Relaxed structures: CrGaO3

The amount of Ge in CrGaO3 was varied, by putting it in place of one Ga atom in cells of 40 and 20 atoms. In each cell the atoms and the lattice relaxed.

Ge substituting for Ga in CrGaO3 (R3c), 12.5% Ge, spin-polarized, relaxed in r2SCAN (VASP):
{"group": "R3", "cell": {"a": 10.035, "c": 13.532}, "sites": [["Cr", "3a", 0, 0, 0.1508], ["Cr", "3a", 0, 0, 0.6466], ["Cr", "9b", 0.0004, 0.4989, 0.6506], ["Cr", "9b", 0.0013, 0.5015, 0.1504], ["Ga", "3a", 0, 0, 0.3554], ["Ga", "9b", 0.0011, 0.5001, 0.8553], ["Ga", "9b", 0.0017, 0.5004, 0.3564], ["Ge", "3a", 0, 0, 0.8504], ["O", "9b", 0.0004, 0.8487, 0.2482], ["O", "9b", 0.0026, 0.6526, 0.7472], ["O", "9b", 0.0027, 0.3519, 0.25], ["O", "9b", 0.0132, 0.1821, 0.0819], ["O", "9b", 0.0151, 0.8297, 0.5821], ["O", "9b", 0.1478, 0.0001, 0.7502], ["O", "9b", 0.1683, 0.4852, 0.0824], ["O", "9b", 0.1718, 0.1599, 0.911]]}

Ge substituting for Ga in CrGaO3 (R3c), 12.5% Ge, spin-polarized, relaxed in PBEsol (Quantum ESPRESSO):
{"group": "R3", "cell": {"a": 10.014, "c": 13.455}, "sites": [["Cr", "3a", 0, 0, 0.1508], ["Cr", "3a", 0, 0, 0.6467], ["Cr", "9b", 0.0002, 0.4988, 0.6506], ["Cr", "9b", 0.0013, 0.5012, 0.1503], ["Ga", "3a", 0, 0, 0.3563], ["Ga", "9b", 0.0011, 0.5002, 0.3573], ["Ga", "9b", 0.0012, 0.5002, 0.8563], ["Ge", "3a", 0, 0, 0.8515], ["O", "9b", 0.0003, 0.6514, 0.7471], ["O", "9b", 0.0004, 0.3506, 0.2494], ["O", "9b", 0.0146, 0.1813, 0.0816], ["O", "9b", 0.0164, 0.8323, 0.5817], ["O", "9b", 0.1493, 0.0024, 0.7494], ["O", "9b", 0.1522, 0.1506, 0.248], ["O", "9b", 0.1663, 0.4841, 0.0821], ["O", "9b", 0.1707, 0.6781, 0.5777]]}

Ge substituting for Ga in CrGaO3 (R3c), 25% Ge, spin-polarized, relaxed in r2SCAN (VASP):
20
Lattice="-2.5146 4.3555 0 2.5146 4.3555 0 0 -2.9036 -9.0395" pbc="T T T"
Cr 0 0 -8.809
O -0.851 1.598 -7.85
O 1.556 2.82 -7.85
O -0.705 4.293 -7.85
Ge 0 5.807 -7.018
Cr 0 2.904 -6.558
O 1.026 1.417 -5.66
O -1.801 2.758 -5.66
O 0.775 4.536 -5.66
Ga 0 0 -4.796
Cr 0 5.807 -4.265
O -0.738 1.332 -3.384
O 1.731 3.05 -3.384
O -0.992 4.329 -3.384
Ga 0 2.904 -2.546
Cr 0 0 -2.042
O 0.777 1.59 -1.106
O -1.526 2.887 -1.106
O 0.749 4.233 -1.106
Ga 0 5.807 -0.361

Ge substituting for Ga in CrGaO3 (R3c), 25% Ge, spin-polarized, relaxed in PBEsol (Quantum ESPRESSO):
20
Lattice="-2.5101 4.3477 0 2.5101 4.3477 0 0 -2.8985 -8.9974" pbc="T T T"
Cr 0 0 -8.777
O -0.816 1.582 -7.817
O 1.548 2.85 -7.817
O -0.732 4.263 -7.817
Ge 0 5.797 -7.003
Cr 0 2.898 -6.534
O 1.014 1.447 -5.62
O -1.764 2.746 -5.62
O 0.75 4.503 -5.62
Ga 0 0 -4.788
Cr 0 5.797 -4.247
O -0.759 1.315 -3.357
O 1.751 3.033 -3.357
O -0.992 4.347 -3.357
Ga 0 2.898 -2.556
Cr 0 0 -2.03
O 0.756 1.581 -1.096
O -1.519 2.903 -1.096
O 0.763 4.212 -1.096
Ga 0 5.797 -0.37
